Relaxed structures: CoCr2O4

Biaxial strain was applied to CoCr2O4 in the (111) plane. Positive strain is tensile. The atoms and the rest of the lattice relaxed, so that the only stress is the imposed one.

CoCr2O4 (F-43m), spin-polarized, relaxed in r2SCAN (VASP):
{"group": "F-43m", "cell": {"a": 8.338}, "sites": [["Co", "4b", 0, 0, 0.5], ["Co", "4d", 0.25, 0.25, 0.75], ["Cr", "16e", 0.1253, 0.1253, 0.1253], ["O", "16e", 0.1138, 0.1138, 0.8862], ["O", "16e", 0.1361, 0.1361, 0.3639]]}

CoCr2O4 (F-43m), -0.75% biaxial strain in the (111) plane, spin-polarized, relaxed in r2SCAN (VASP):
{"group": "R3m", "cell": {"a": 5.852, "c": 14.534}, "sites": [["Co", "3a", 0, 0, 0.2488], ["Co", "3a", 0, 0, 0.5011], ["Cr", "3a", 0, 0, 0.8747], ["Cr", "9b", 0.0008, 0.5004, 0.3751], ["O", "3a", 0, 0, 0.1137], ["O", "3a", 0, 0, 0.6362], ["O", "9b", 0.0292, 0.5146, 0.6286], ["O", "9b", 0.1812, 0.3625, 0.4547]]}

CoCr2O4 (F-43m), -0.75% biaxial strain in the (111) plane, spin-polarized, relaxed in PBE (VASP):
{"group": "R3m", "cell": {"a": 5.881, "c": 14.607}, "sites": [["Co", "3a", 0, 0, 0.499], ["Co", "3a", 0, 0, 0.751], ["Cr", "3a", 0, 0, 0.1255], ["Cr", "9b", 0.1674, 0.3347, 0.9581], ["O", "3a", 0, 0, 0.3636], ["O", "3a", 0, 0, 0.8862], ["O", "9b", 0.0299, 0.515, 0.8787], ["O", "9b", 0.1813, 0.3627, 0.7047]]}

CoCr2O4 (F-43m), -1.5% biaxial strain in the (111) plane, spin-polarized, relaxed in r2SCAN (VASP):
{"group": "R3m", "cell": {"a": 5.808, "c": 14.626}, "sites": [["Co", "3a", 0, 0, 0.2478], ["Co", "3a", 0, 0, 0.5021], ["Cr", "3a", 0, 0, 0.8747], ["Cr", "9b", 0.0008, 0.5004, 0.3751], ["O", "3a", 0, 0, 0.1137], ["O", "3a", 0, 0, 0.6361], ["O", "9b", 0.0288, 0.5144, 0.6286], ["O", "9b", 0.181, 0.362, 0.4548]]}

CoCr2O4 (F-43m), -1.5% biaxial strain in the (111) plane, spin-polarized, relaxed in PBE (VASP):
{"group": "R3m", "cell": {"a": 5.837, "c": 14.7}, "sites": [["Co", "3a", 0, 0, 0.2479], ["Co", "3a", 0, 0, 0.502], ["Cr", "3a", 0, 0, 0.8744], ["Cr", "9b", 0.0014, 0.5007, 0.3752], ["O", "3a", 0, 0, 0.1137], ["O", "3a", 0, 0, 0.6364], ["O", "9b", 0.0288, 0.5144, 0.6286], ["O", "9b", 0.1814, 0.3627, 0.4547]]}

CoCr2O4 (F-43m), -2.25% biaxial strain in the (111) plane, spin-polarized, relaxed in r2SCAN (VASP):
{"group": "R3m", "cell": {"a": 5.764, "c": 14.719}, "sites": [["Co", "3a", 0, 0, 0.4969], ["Co", "3a", 0, 0, 0.7532], ["Cr", "3a", 0, 0, 0.1253], ["Cr", "9b", 0.1671, 0.3341, 0.9582], ["O", "3a", 0, 0, 0.3639], ["O", "3a", 0, 0, 0.8863], ["O", "9b", 0.0281, 0.5141, 0.8784], ["O", "9b", 0.1808, 0.3615, 0.7048]]}

CoCr2O4 (F-43m), -2.25% biaxial strain in the (111) plane, spin-polarized, relaxed in PBE (VASP):
{"group": "R3m", "cell": {"a": 5.793, "c": 14.795}, "sites": [["Co", "3a", 0, 0, 0.2468], ["Co", "3a", 0, 0, 0.5031], ["Cr", "3a", 0, 0, 0.8744], ["Cr", "9b", 0.0014, 0.5007, 0.3752], ["O", "3a", 0, 0, 0.1137], ["O", "3a", 0, 0, 0.6363], ["O", "9b", 0.0283, 0.5141, 0.6286], ["O", "9b", 0.1811, 0.3621, 0.4547]]}

CoCr2O4 (F-43m), -2.25% biaxial strain in the (111) plane, other dimensions held, spin-polarized, relaxed in r2SCAN (VASP):
{"group": "R3m", "cell": {"a": 5.764, "c": 14.443}, "sites": [["Co", "3a", 0, 0, 0.4982], ["Co", "3a", 0, 0, 0.7519], ["Cr", "3a", 0, 0, 0.1253], ["Cr", "9b", 0.1671, 0.3342, 0.9582], ["O", "3a", 0, 0, 0.3644], ["O", "3a", 0, 0, 0.8858], ["O", "9b", 0.0275, 0.5137, 0.8784], ["O", "9b", 0.1805, 0.3611, 0.7049]]}

CoCr2O4 (F-43m), -2.25% biaxial strain in the (111) plane, other dimensions held, spin-polarized, relaxed in PBE (VASP):
{"group": "R3m", "cell": {"a": 5.793, "c": 14.515}, "sites": [["Co", "3a", 0, 0, 0.2481], ["Co", "3a", 0, 0, 0.5018], ["Cr", "3a", 0, 0, 0.8744], ["Cr", "9b", 0.0015, 0.5007, 0.3752], ["O", "3a", 0, 0, 0.1142], ["O", "3a", 0, 0, 0.6358], ["O", "9b", 0.0278, 0.5139, 0.6285], ["O", "9b", 0.1807, 0.3615, 0.4548]]}
